Orthorhombic ScPb2TaO6 from first principles

This crystal was built from ScPb2TaO6 (Amm2; itself made from PbZrO3 by substitution) by rearranging the Sc and Ta atoms into a pattern of space group Pmm2.

How was it computed?
VASP relaxed the cell in PBEsol, with PBE PAW potentials (O, Sc_sv, Ta_pv, Pb_d), a 520 eV cutoff, Gaussian smearing of 0.02 eV. A copy was also relaxed with the machine-learned potential MACE-MPA-0.

Computing times, on virtual CPUs of a shared server
Method | k-points | One run
PBEsol (VASP) | 4×4×3 | 2.9 min on 4 CPUs
r2SCAN (VASP) | 4×4×3 | 7.8 min on 2 CPUs
MACE-MPA-0 | n/a | under 1 s on 1 CPU
One run is the wall time to compute the 20-atom cell from scratch, at fixed geometry with those k-points, plus any analysis of its bands, orbitals and charges, which differs between methods.

Spin-orbit coupling is left out of the properties listed below, though the crystal holds Pb.

Where are the atoms?
The crystal is orthorhombic (Imm2). Its 20-atom cell in POSCAR format:
ScPb2TaO6
1.0
0 5.7576 0
0 0 -5.8279
-8.0939 0 0
O Sc Ta Pb
12 2 2 4
Direct
0.7294 0.7122 0
0.2476 0.2048 0
0.2706 0.7122 0
0.7524 0.2048 0
0 0.4501 0.2561
0.5 0.9501 0.2439
0.7476 0.7048 0.5
0.2294 0.2122 0.5
0.2524 0.7048 0.5
0.7706 0.2122 0.5
0 0.4501 0.7439
0.5 0.9501 0.7561
0 0.4901 0
0.5 0.9901 0.5
0.5 0.9892 0
0 0.4892 0.5
0 0.0362 0.2603
0.5 0.5362 0.2397
0 0.0362 0.7397
0.5 0.5362 0.7603

What does the calculation predict?
Property | Method and value
Band gap (eV) | PBEsol gives 2.70
Formation energy (eV/atom) | PBEsol gives −2.457, MACE-MPA-0 gives −2.528
Volume per atom (Å³) | PBEsol gives 13.58, MACE-MPA-0 gives 14.19
Harmonic-mean electron mass (m_e) | PBEsol gives 0.321

In PBEsol the valence edge is mainly O p and Pb s; the conduction edge is mainly Pb p.

What has been measured?
A sample of this composition has been made, with a cell that fits Fm-3m (Caranoni et al., 1993).

What is known of its stability?
At 0 K, MACE-MPA-0 finds it unstable, with imaginary vibration at the zone centre (down to 53i cm⁻¹).